Relaxed structures: Ba3SnN

In Ba3SnN, one Sn atom in 8 was replaced by Ge or In. All runs used one cell of 40 atoms, in which the atoms and the lattice relaxed.

Ba3SnN (Pm-3m), relaxed in PBEsol (our DFT code):
{"group": "Pm-3m", "cell": {"a": 5.447}, "sites": [["Ba", "3c", 0, 0.5, 0.5], ["N", "1b", 0.5, 0.5, 0.5], ["Sn", "1a", 0, 0, 0]]}

Ba3SnN (Pm-3m), relaxed in HISS (our DFT code):
{"group": "Pm-3m", "cell": {"a": 5.532}, "sites": [["Ba", "3c", 0, 0.5, 0.5], ["N", "1b", 0.5, 0.5, 0.5], ["Sn", "1a", 0, 0, 0]]}

Ba3SnN (Pm-3m), relaxed in HSE06 (our DFT code):
{"group": "Pm-3m", "cell": {"a": 5.535}, "sites": [["Ba", "3c", 0, 0.5, 0.5], ["N", "1b", 0.5, 0.5, 0.5], ["Sn", "1a", 0, 0, 0]]}

Ba3SnN (Pm-3m), relaxed in rev-vdW-DF2 (CP2K):
{"group": "Pm-3m", "cell": {"a": 5.576}, "sites": [["Ba", "3c", 0, 0.5, 0.5], ["N", "1b", 0.5, 0.5, 0.5], ["Sn", "1a", 0, 0, 0]]}

Ge substituting for Sn in Ba3SnN (Pm-3m), 1 in 8, relaxed in r2SCAN (our DFT code):
{"group": "Pm-3m", "cell": {"a": 11.048}, "sites": [["Ba", "12i", 0, 0.248, 0.248], ["Ba", "12j", 0.2496, 0.2496, 0.5], ["Ge", "1a", 0, 0, 0], ["N", "8g", 0.2495, 0.2495, 0.2495], ["Sn", "1b", 0.5, 0.5, 0.5], ["Sn", "3c", 0, 0.5, 0.5], ["Sn", "3d", 0, 0, 0.5]]}

Ge substituting for Sn in Ba3SnN (Pm-3m), 1 in 8, relaxed in PBEsol (our DFT code):
{"group": "Pm-3m", "cell": {"a": 10.874}, "sites": [["Ba", "12i", 0, 0.2479, 0.2479], ["Ba", "12j", 0.2496, 0.2496, 0.5], ["Ge", "1a", 0, 0, 0], ["N", "8g", 0.2497, 0.2497, 0.2497], ["Sn", "1b", 0.5, 0.5, 0.5], ["Sn", "3c", 0, 0.5, 0.5], ["Sn", "3d", 0, 0, 0.5]]}

Ge substituting for Sn in Ba3SnN (Pm-3m), 1 in 8, relaxed in HISS (our DFT code):
{"group": "Pm-3m", "cell": {"a": 11.045}, "sites": [["Ba", "12i", 0, 0.2479, 0.2479], ["Ba", "12j", 0.2496, 0.2496, 0.5], ["Ge", "1a", 0, 0, 0], ["N", "8g", 0.2496, 0.2496, 0.2496], ["Sn", "1b", 0.5, 0.5, 0.5], ["Sn", "3c", 0, 0.5, 0.5], ["Sn", "3d", 0, 0, 0.5]]}

Ge substituting for Sn in Ba3SnN (Pm-3m), 1 in 8, relaxed in HSE06 (our DFT code):
{"group": "Pm-3m", "cell": {"a": 11.051}, "sites": [["Ba", "12i", 0, 0.248, 0.248], ["Ba", "12j", 0.2495, 0.2495, 0.5], ["Ge", "1a", 0, 0, 0], ["N", "8g", 0.2496, 0.2496, 0.2496], ["Sn", "1b", 0.5, 0.5, 0.5], ["Sn", "3c", 0, 0.5, 0.5], ["Sn", "3d", 0, 0, 0.5]]}

Ge substituting for Sn in Ba3SnN (Pm-3m), 1 in 8, relaxed in rev-vdW-DF2 (CP2K):
{"group": "Pm-3m", "cell": {"a": 11.137}, "sites": [["Ba", "12i", 0, 0.2481, 0.2481], ["Ba", "12j", 0.2496, 0.2496, 0.5], ["Ge", "1a", 0, 0, 0], ["N", "8g", 0.2498, 0.2498, 0.2498], ["Sn", "1b", 0.5, 0.5, 0.5], ["Sn", "3c", 0, 0.5, 0.5], ["Sn", "3d", 0, 0, 0.5]]}

In substituting for Sn in Ba3SnN (Pm-3m), 1 in 8, relaxed in r2SCAN (our DFT code):
{"group": "Pm-3m", "cell": {"a": 11.082}, "sites": [["Ba", "12i", 0, 0.2551, 0.2551], ["Ba", "12j", 0.2511, 0.2511, 0.5], ["In", "1a", 0, 0, 0], ["N", "8g", 0.2487, 0.2487, 0.2487], ["Sn", "1b", 0.5, 0.5, 0.5], ["Sn", "3c", 0, 0.5, 0.5], ["Sn", "3d", 0, 0, 0.5]]}

In substituting for Sn in Ba3SnN (Pm-3m), 1 in 8, relaxed in PBEsol (our DFT code):
{"group": "Pm-3m", "cell": {"a": 10.906}, "sites": [["Ba", "12i", 0, 0.2544, 0.2544], ["Ba", "12j", 0.251, 0.251, 0.5], ["In", "1a", 0, 0, 0], ["N", "8g", 0.2487, 0.2487, 0.2487], ["Sn", "1b", 0.5, 0.5, 0.5], ["Sn", "3c", 0, 0.5, 0.5], ["Sn", "3d", 0, 0, 0.5]]}

In substituting for Sn in Ba3SnN (Pm-3m), 1 in 8, relaxed in HISS (our DFT code):
{"group": "Pm-3m", "cell": {"a": 11.079}, "sites": [["Ba", "12i", 0, 0.2584, 0.2584], ["Ba", "12j", 0.2514, 0.2514, 0.5], ["In", "1a", 0, 0, 0], ["N", "8g", 0.2469, 0.2469, 0.2469], ["Sn", "1b", 0.5, 0.5, 0.5], ["Sn", "3c", 0, 0.5, 0.5], ["Sn", "3d", 0, 0, 0.5]]}

In substituting for Sn in Ba3SnN (Pm-3m), 1 in 8, relaxed in HSE06 (our DFT code):
{"group": "Pm-3m", "cell": {"a": 11.087}, "sites": [["Ba", "12i", 0, 0.2576, 0.2576], ["Ba", "12j", 0.2514, 0.2514, 0.5], ["In", "1a", 0, 0, 0], ["N", "8g", 0.2472, 0.2472, 0.2472], ["Sn", "1b", 0.5, 0.5, 0.5], ["Sn", "3c", 0, 0.5, 0.5], ["Sn", "3d", 0, 0, 0.5]]}

In substituting for Sn in Ba3SnN (Pm-3m), 1 in 8, relaxed in rev-vdW-DF2 (CP2K):
{"group": "Pm-3m", "cell": {"a": 11.164}, "sites": [["Ba", "12i", 0, 0.2534, 0.2534], ["Ba", "12j", 0.2508, 0.2508, 0.5], ["In", "1a", 0, 0, 0], ["N", "8g", 0.2494, 0.2494, 0.2494], ["Sn", "1b", 0.5, 0.5, 0.5], ["Sn", "3c", 0, 0.5, 0.5], ["Sn", "3d", 0, 0, 0.5]]}
